Tetragonal Co2Pd5Cu21 from first principles

The starting structure is that of PdCu3 (P4/mmm), with the Pd on one of its sites replaced by Co.

VASP relaxed the atoms and the lattice in PBE, with PBE PAW potentials (Co, Cu, Pd), a 520 eV cutoff, Gaussian smearing of 0.1 eV and 7×7×1 k-points along the computed cell's own vectors. The spins are collinear and spin–orbit coupling is left out, so no moment has an orbital part. An atom's moment is the part within a sphere round it, so the atoms' moments needn't add up to the cell's. In a test, such moments on V to Ni lay typically 0.2 to 0.4 μB from measured ordered moments. In a test, a search of spin orders like the one below ended with antiparallel spins for three in four known antiferromagnets, and with parallel ones for seven in eight ferromagnets.

Computing times, on virtual CPUs of a shared server
Method | k-points | Work | Runs | Total CPU time
PBE (VASP) | 7×7×1 | 1 cell of 28 atoms, relaxed | 3 | 4 h
A total includes any relaxation, mostly from another method's geometry, and further runs for band edges, spin states, other properties or references, whose cells and meshes can differ.

The PBE formation energy is against the pure elements, each relaxed by the same method, and has no fitted corrections. In a test on known compounds, such values lay typically 0.05 eV per atom from measured enthalpies, and over 0.18 in one case of ten. It doesn't show whether the crystal is stable against other compounds.

The crystal is tetragonal, P4/mmm (No. 123), with a = 3.714 Å, c = 25.560 Å. These and the sites are of the conventional cell, and the computed one has 28 atoms.

Element | Site | Position | Spin moment in PBE (μB)
Co | 2h | 1/2, 1/2, 0.2141 | 1.45
Cu | 4i | 0, 1/2, 0.1464 | −0.01
Cu | 2g | 0, 0, 0.0732 | 0.00
Cu | 2h | 1/2, 1/2, 0.3541 | −0.01
Cu | 2g | 0, 0, 0.2139 | −0.01
Cu | 4i | 0, 1/2, 0.2812 | 0.01
Cu | 4i | 0, 1/2, 0.4270 | 0.00
Cu | 1d | 1/2, 1/2, 1/2 | 0.00
Cu | 2f | 0, 1/2, 0 | 0.00
Pd | 2g | 0, 0, 0.3540 | 0.00
Pd | 2h | 1/2, 1/2, 0.0731 | −0.01
Pd | 1b | 0, 0, 1/2 | 0.01

Net spin moment of the 28-atom cell: PBE gives 2.73 μB
Formation energy: PBE gives −0.026 eV/atom
Volume: PBE gives 12.59 Å³ per atom

In PBE the state given has parallel spins, and no gap or one of under 0.1 eV. Its spins started with sizes of 2.5 μB on Co. The crystal was first relaxed from a start with parallel spins, and one other pattern of signs was then tried at that geometry. The first state is the one given. The other had antiparallel spins that cancel, and lay 4 meV per atom of Co above it. So small a difference leaves the true order open. The relaxation kept the symmetry of the atoms and their starting spins. Any distortions of under 0.02 Å were then averaged out.